Ti2Au2CuZnAl2 (P-4m2)

This crystal was derived from Sc2Au2CuZnAl2 (P-4m2) by replacing Sc by Ti.

Method
The geometry is from r2SCAN (our DFT code, 500 eV cutoff) under symmetry constraints. Values from the hybrid HSE06 (our DFT code), PBEsol (our DFT code) and the machine-learned potential PET-MAD-S 1.6 follow a separate relaxation.

Computing times, on virtual CPUs of a shared AMD EPYC server
Method | k-points | One run
r2SCAN (our DFT code) | 9×9×6 | 76 s on 1 CPU
r2SCAN (VASP) | 9×9×6 | not given
PBEsol (our DFT code) | 9×9×6 | 48 s on 1 CPU
r2SCAN+SOC (our DFT code) | 9×9×6 | 2.8 min on 4 CPUs
HSE06 (our DFT code) | 7×7×5 | 54 s on 4 CPUs
HSE12 (our DFT code) | 7×7×5 | 68 s on 4 CPUs
PET-MAD-S 1.6 | n/a | under 1 s on 1 CPU
One run is the wall time to compute the 8-atom cell from scratch, at fixed geometry with those k-points, plus any analysis of its bands, orbitals and charges, which differs between methods.

HSE06 tends to make a metal's bands too wide and its moments too large, so a GGA is often nearer to measurement. The density of states is a broadened average over interpolated bands, and can be 20% or more from the value at the Fermi level itself.

Structure
The crystal is tetragonal (P-4m2). Its primitive cell in extended XYZ format, in Å:
8
Lattice="4.4296 0 0 0 4.4296 0 0 0 6.2772" pbc="T T T"
Al 0 2.215 4.758
Al 2.215 0 1.52
Ti 0 2.215 1.556
Ti 2.215 0 4.721
Cu 0 0 0
Zn 2.215 2.215 3.139
Au 2.215 2.215 0
Au 0 0 3.139

Stability
At 0 K, PBEsol finds an imaginary vibration in a supercell of 144 atoms, which may only come from too few k-points.

Properties
Formation energy (eV/atom): r2SCAN gives −0.344, HSE06 gives −0.321, PBEsol gives −0.347, PET-MAD-S 1.6 gives −0.337
Volume per atom (Å³): r2SCAN gives 15.40, HSE06 gives 15.48, PBEsol gives 15.18, PET-MAD-S 1.6 gives 15.36
Density of states at E_F (states/eV per atom): r2SCAN gives 0.55, HSE06 gives 0.38, PBEsol gives 0.69
Highest phonon at Γ (cm⁻¹): PBEsol gives 287, PET-MAD-S 1.6 gives 295

It has no band gap in r2SCAN, and the states at the Fermi level are mainly Ti d. It has none in HSE06 or HSE12 either. GAM in the program VASP disagrees on the formation energy, giving −0.140 eV/atom.